Relaxed structures: Sr2AuC

Films of Sr2AuC with (001) faces were cut to different thicknesses. Each has the bulk's composition, and bare surfaces. The in-plane lattice was held at the bulk's, and all atoms relaxed.

Sr2AuC (Cmcm), relaxed in PBEsol (VASP):
{"group": "Cmcm", "cell": {"a": 4.014, "b": 19.323, "c": 5.013}, "sites": [["Au", "4c", 0, 0.0374, 0.25], ["C", "4c", 0, 0.1912, 0.75], ["Sr", "4c", 0, 0.2091, 0.25], ["Sr", "4c", 0, 0.4073, 0.25]]}

Sr2AuC (Cmcm), relaxed in PBE (SIESTA):
{"group": "Cmcm", "cell": {"a": 4.052, "b": 19.73, "c": 5.154}, "sites": [["Au", "4c", 0, 0.0397, 0.25], ["C", "4c", 0, 0.19, 0.75], ["Sr", "4c", 0, 0.2106, 0.25], ["Sr", "4c", 0, 0.4073, 0.25]]}

The (001) surface of Sr2AuC (Cmcm), 5.0 Å film, relaxed in PBEsol (VASP):
8
Lattice="9.8678 0.0004 0 -0.8167 3.9303 0 0 0 15.5064" pbc="T T F"
Sr 4.159 0.864 6.275
Sr 7.641 1.588 6.609
Au 0.893 0.186 6.655
C 5.446 3.182 6.7
C 3.605 0.749 8.807
Sr 1.41 2.343 8.897
Au 8.158 3.745 8.851
Sr 4.892 3.066 9.232

The (001) surface of Sr2AuC (Cmcm), 5.0 Å film, relaxed in PBE (SIESTA):
8
Lattice="10.0713 0.0239 0 -0.8242 3.9665 0 0 0 15.5064" pbc="T T F"
Sr 4.261 0.885 6.302
Au 0.897 0.186 6.516
Sr 7.822 1.625 6.639
C 5.588 3.23 6.635
C 3.66 0.76 8.871
Sr 1.425 2.365 8.868
Au 8.35 3.804 8.991
Sr 4.986 3.105 9.204

The (001) surface of Sr2AuC (Cmcm), 7.5 Å film, relaxed in PBEsol (VASP):
12
Lattice="9.8678 0.0004 0 -0.8167 3.9303 0 0 0 18.0127" pbc="T T F"
Sr 4.077 0.847 6.413
Sr 7.679 1.596 6.533
C 5.447 3.182 6.588
Au 0.785 0.163 6.713
C 3.514 0.73 9.006
Sr 1.321 2.325 9.006
Sr 4.999 3.089 9.006
Au 8.193 3.752 9.006
Au 0.785 0.163 11.3
C 5.447 3.182 11.424
Sr 7.679 1.596 11.48
Sr 4.077 0.847 11.599

The (001) surface of Sr2AuC (Cmcm), 7.5 Å film, relaxed in PBE (SIESTA):
12
Lattice="10.0713 0.0239 0 -0.8242 3.9665 0 0 0 18.0127" pbc="T T F"
Sr 4.16 0.865 6.371
Sr 7.817 1.624 6.509
C 5.56 3.224 6.502
Au 0.825 0.171 6.58
C 3.614 0.751 9.006
Sr 1.366 2.353 9.006
Sr 5.103 3.129 9.006
Au 8.361 3.806 9.006
Au 0.825 0.171 11.433
Sr 7.817 1.624 11.503
C 5.56 3.224 11.511
Sr 4.16 0.865 11.642

The (001) surface of Sr2AuC (Cmcm), 10.0 Å film, relaxed in PBEsol (VASP):
16
Lattice="9.8678 0.0004 0 -0.8167 3.9303 0 0 0 20.5191" pbc="T T F"
Sr 4.226 0.878 6.425
Sr 7.781 1.617 6.536
C 5.58 3.209 6.623
Au 0.904 0.188 6.721
C 3.614 0.751 8.955
Sr 1.369 2.334 8.998
Au 8.319 3.779 9.048
Sr 5.112 3.112 9.053
Au 0.732 0.152 11.471
Sr 3.939 0.819 11.467
Sr 7.682 1.596 11.521
C 5.437 3.18 11.564
Au 8.148 3.743 13.798
C 3.472 0.721 13.896
Sr 1.27 2.314 13.983
Sr 4.826 3.053 14.094

The (001) surface of Sr2AuC (Cmcm), 10.0 Å film, relaxed in PBE (SIESTA):
16
Lattice="10.0713 0.0239 0 -0.8242 3.9665 0 0 0 20.5191" pbc="T T F"
Sr 4.295 0.893 6.335
Au 0.923 0.192 6.548
Sr 7.912 1.644 6.49
C 5.677 3.249 6.498
C 3.68 0.765 8.912
Sr 1.402 2.36 8.941
Sr 5.191 3.148 9.011
Au 8.457 3.826 9.021
Au 0.79 0.164 11.498
Sr 4.056 0.843 11.509
Sr 7.845 1.63 11.578
C 5.568 3.226 11.607
C 3.57 0.742 14.021
Sr 1.335 2.346 14.029
Au 8.324 3.798 13.972
Sr 4.952 3.098 14.184

The (001) surface of Sr2AuC (Cmcm), 12.5 Å film, relaxed in PBEsol (VASP):
20
Lattice="9.8678 0.0004 0 -0.8167 3.9303 0 0 0 23.0254" pbc="T T F"
Sr 4.143 0.861 6.41
Sr 7.7 1.6 6.537
C 5.493 3.191 6.604
Au 0.824 0.171 6.729
C 3.548 0.737 8.975
Sr 1.318 2.324 9.002
Sr 5.04 3.097 9.04
Au 8.259 3.766 9.065
Au 0.66 0.137 11.513
Sr 3.886 0.808 11.513
Sr 7.66 1.592 11.513
C 5.358 3.163 11.513
Sr 1.318 2.324 14.023
Sr 5.04 3.097 13.985
Au 8.259 3.766 13.96
C 3.548 0.737 14.05
Au 0.824 0.171 16.296
C 5.493 3.191 16.421
Sr 7.7 1.6 16.488
Sr 4.143 0.861 16.616

The (001) surface of Sr2AuC (Cmcm), 12.5 Å film, relaxed in PBE (SIESTA):
20
Lattice="10.0713 0.0239 0 -0.8242 3.9665 0 0 0 23.0254" pbc="T T F"
Sr 4.218 0.877 6.299
Au 0.852 0.177 6.523
Sr 7.843 1.63 6.47
C 5.6 3.232 6.462
C 3.622 0.753 8.894
Sr 1.358 2.351 8.919
Sr 5.133 3.135 8.969
Au 8.412 3.817 9.004
Au 0.739 0.154 11.513
Sr 4.009 0.833 11.513
Sr 7.83 1.627 11.513
C 5.506 3.213 11.513
Au 8.412 3.817 14.022
C 3.622 0.753 14.131
Sr 1.358 2.351 14.107
Sr 5.133 3.135 14.057
Au 0.852 0.177 16.503
Sr 7.843 1.63 16.555
C 5.6 3.232 16.563
Sr 4.218 0.877 16.726
